Relaxed structures: YScInN3

In strained YScInN3, one In atom in 5 was replaced by Si, Ti or Hg. All runs used one cell of 30 atoms, in which the atoms and the lattice normal to the strained plane relaxed.

YScInN3 (Imm2), under -1% of biaxial strain in the (100) plane, relaxed in PBE (VASP):
{"group": "Imm2", "cell": {"a": 3.311, "b": 3.363, "c": 14.026}, "sites": [["In", "2a", 0, 0, 0.662], ["N", "2a", 0, 0, 0.1619], ["N", "2a", 0, 0, 0.5007], ["N", "2a", 0, 0, 0.8418], ["Sc", "2a", 0, 0, 0.0011], ["Y", "2a", 0, 0, 0.3325]]}

Si substituting for In in YScInN3 (Imm2), under -1% of biaxial strain in the (100) plane, 1 in 5, relaxed in PBE (VASP):
30
Lattice="0 6.6218 3.354 0 -3.312 6.7101 7.0132 4.9669 -1.6781" pbc="T T T"
Y 4.702 3.311 0
In 2.276 1.527 1.58
N 0.034 1.689 1.73
N 4.803 4.975 1.671
N 4.803 8.269 1.682
In 2.28 4.87 1.821
Sc 0.012 0.054 3.346
Sc 0.012 3.257 3.363
Y 4.646 3.335 3.395
Y 4.647 6.586 3.38
N 2.248 3.589 3.693
N 2.25 6.284 3.661
N 0.034 1.622 4.979
N 4.807 1.645 5.023
N 0.081 4.966 5.032
Si 1.906 4.966 5.032
N 4.972 4.966 5.032
N 4.807 8.287 5.041
N 0.039 -1.709 5.061
In 2.276 1.783 5.129
N 2.25 3.648 6.402
N 2.248 6.343 6.37
Sc 0.031 -0.001 6.71
N 2.33 -0.001 6.71
Y 4.647 3.347 6.683
Y 4.646 6.598 6.668
Sc 0.014 3.32 6.766
In 2.28 5.062 8.243
N 0.039 1.707 8.358
Sc 0.014 3.3 10.008

Ti substituting for In in YScInN3 (Imm2), under -1% of biaxial strain in the (100) plane, 1 in 5, spin-polarized, relaxed in PBE (VASP):
30
Lattice="0 6.6223 3.347 0 -3.3111 6.6938 7.0132 4.9667 -1.6734" pbc="T T T"
Y 4.671 3.311 0
In 2.276 1.629 1.663
N 0.025 1.682 1.694
In 2.28 4.956 1.698
N 4.796 4.966 1.663
N 4.796 8.279 1.684
N 2.262 -0.121 3.207
Sc 0.017 3.278 3.324
Sc 0.017 0.033 3.37
Y 4.653 3.326 3.366
Y 4.654 6.605 3.363
N 2.262 3.432 3.487
N 2.262 6.484 3.476
N 0.029 -1.676 5.044
N 0.025 1.63 5
N 4.8 1.645 5.021
In 2.276 1.682 5.031
N 0.136 4.967 5.02
Ti 2.059 4.967 5.02
N 4.831 4.967 5.02
Sc 7.008 4.967 5.02
N 4.8 8.289 5.02
N 2.262 3.45 6.565
N 2.301 0 6.694
Sc 0.017 3.292 6.729
Y 4.654 3.329 6.678
Y 4.653 6.608 6.675
N 0.029 1.676 8.344
In 2.28 4.977 8.343
Sc 0.017 3.33 10.005

Hg substituting for In in YScInN3 (Imm2), under -1% of biaxial strain in the (100) plane, 1 in 5, spin-polarized, relaxed in PBE (VASP):
30
Lattice="0 6.623 3.3843 0 -3.3098 6.7654 7.0132 4.9664 -1.6905" pbc="T T T"
Y 4.635 3.311 0.001
N 0 1.623 1.679
In 2.267 1.621 1.672
In 2.265 4.947 1.724
N 4.8 4.964 1.7
N 4.8 8.281 1.685
N 2.266 3.228 3.277
N 2.266 6.721 3.298
Sc 0.026 -0.008 3.372
Sc 0.026 3.32 3.395
Y 4.655 3.312 3.385
N 7.011 3.323 3.353
Sc 0.023 6.614 3.394
Y 4.657 6.62 3.384
N 6.98 9.934 3.385
N 2.266 0.084 3.49
N 0 1.69 5.088
In 2.267 1.691 5.095
N 4.796 1.666 5.079
Hg 2.325 4.968 5.076
N 4.868 4.968 5.076
N 4.796 8.27 5.072
Sc 0.033 0.001 6.766
N 2.266 0.001 6.766
Sc 0.023 3.322 6.757
Y 4.657 3.315 6.767
Y 4.655 6.624 6.766
N 7.011 6.612 6.798
N 2.266 3.214 6.853
In 2.265 4.989 8.427
